Relaxed structures: GeSi2

In GeSi2, every Ge atom was replaced by C or Sn. Each began in the structure of GeSi2, and the atoms and the lattice relaxed within its symmetry.

CSi2 (P3m1), relaxed in LDA (VASP):
{"group": "P3m1", "cell": {"a": 3.182, "c": 17.171}, "sites": [["C", "1a", 0, 0, 0.2338], ["C", "1a", 0, 0, 0.8821], ["C", "1c", "2/3", "1/3", 0.0898], ["C", "1c", "2/3", "1/3", 0.5876], ["Si", "1a", 0, 0, 0.3432], ["Si", "1a", 0, 0, 0.7722], ["Si", "1b", "1/3", "2/3", 0.0546], ["Si", "1b", "1/3", "2/3", 0.4184], ["Si", "1b", "1/3", "2/3", 0.5544], ["Si", "1b", "1/3", "2/3", 0.9169], ["Si", "1c", "2/3", "1/3", 0.1996], ["Si", "1c", "2/3", "1/3", 0.6975]]}

SnSi2 (P3m1), relaxed in LDA (VASP):
{"group": "P3m1", "cell": {"a": 4.08, "c": 20.057}, "sites": [["Si", "1a", 0, 0, 0.3848], ["Si", "1a", 0, 0, 0.7443], ["Si", "1b", "1/3", "2/3", 0.0353], ["Si", "1b", "1/3", "2/3", 0.4188], ["Si", "1b", "1/3", "2/3", 0.5353], ["Si", "1b", "1/3", "2/3", 0.9195], ["Si", "1c", "2/3", "1/3", 0.2096], ["Si", "1c", "2/3", "1/3", 0.7103], ["Sn", "1a", 0, 0, 0.2559], ["Sn", "1a", 0, 0, 0.873], ["Sn", "1c", "2/3", "1/3", 0.0817], ["Sn", "1c", "2/3", "1/3", 0.5816]]}

SnSi2 (P3m1), held on the lattice of GeSi2, relaxed in LDA (VASP):
{"group": "P3m1", "cell": {"a": 3.871, "c": 18.951}, "sites": [["Si", "1a", 0, 0, 0.3879], ["Si", "1a", 0, 0, 0.7408], ["Si", "1b", "1/3", "2/3", 0.0346], ["Si", "1b", "1/3", "2/3", 0.4174], ["Si", "1b", "1/3", "2/3", 0.5349], ["Si", "1b", "1/3", "2/3", 0.9182], ["Si", "1c", "2/3", "1/3", 0.2106], ["Si", "1c", "2/3", "1/3", 0.7114], ["Sn", "1a", 0, 0, 0.2589], ["Sn", "1a", 0, 0, 0.8698], ["Sn", "1c", "2/3", "1/3", 0.083], ["Sn", "1c", "2/3", "1/3", 0.5825]]}
